Monoclinic Zn6S3Te2Se from first principles

Zn6S3Te2Se was derived from Cu2STe (P-4m2) by replacing Cu by Zn, then replacing 33.3% of the Te by Se in an ordered pattern.

The geometry is from r2SCAN (our DFT code, 500 eV cutoff) under symmetry constraints. Single-point runs followed with the hybrid HSE06 (our DFT code). Values from PBEsol (our DFT code) follow a separate relaxation.

Computing times, on virtual CPUs of a shared AMD EPYC server
Method | k-points | One run
r2SCAN (our DFT code) | 5×5×3 | 2.2 min on 1 CPU
PBEsol (our DFT code) | 5×5×3 | 79 s on 1 CPU
revTPSS (VASP) | 5×5×3 | not given
HSE06 (our DFT code) | 3×3×2 | 2.2 min on 1 CPU
DSH (our DFT code) | 3×3×2 | 2.5 min on 1 CPU
One run is the wall time to compute the 12-atom cell from scratch, at fixed geometry with those k-points, plus any analysis of its bands, orbitals and charges, which differs between methods. One run of DSH (our DFT code) leaves out the run for its permittivity.

Spin-orbit coupling is left out of the properties listed below, though the crystal holds Te. The formation energy's elemental references include the S8 molecule.

The crystal is monoclinic (C2). Its primitive cell in extended XYZ format, in Å:
12
Lattice="4.0187 -4.0187 0 -4.0192 -0.0005 -5.6653 4.0248 4.0248 -5.6688" pbc="T T T"
S 1.99 -2.03 -2.806
S 6.029 -2.005 -2.834
S 2.035 2.034 -8.528
Zn 0.017 -2.111 -4.14
Zn 4 -1.994 -4.055
Zn 0.008 2.103 -9.794
Zn 6.135 -0.011 -7.194
Zn 1.922 -0.002 -1.54
Zn 2 0.024 -7.279
Se 0.006 -0.006 0
Te -0.023 -0.018 -5.662
Te 4.042 0.028 -5.672

Property | Method and value
Band gap (eV) | r2SCAN gives 1.64, HSE06 gives 2.17, PBEsol gives 1.10
Formation energy (eV/atom) | r2SCAN gives −0.776, PBEsol gives −0.612
Volume per atom (Å³) | r2SCAN gives 22.90, PBEsol gives 22.44
Mean static permittivity | r2SCAN gives 9.7

In r2SCAN the gap is direct in this ordered cell; the valence edge is mainly Te p and S p. MS1 in the program VASP has no result, as its relaxation didn't settle in 14 steps.

At 0 K, r2SCAN finds no imaginary vibration at the zone centre. Its r2SCAN energy of mixing from Zn2STe and Zn2SSe in the P-4m2 structure is +4 meV/atom.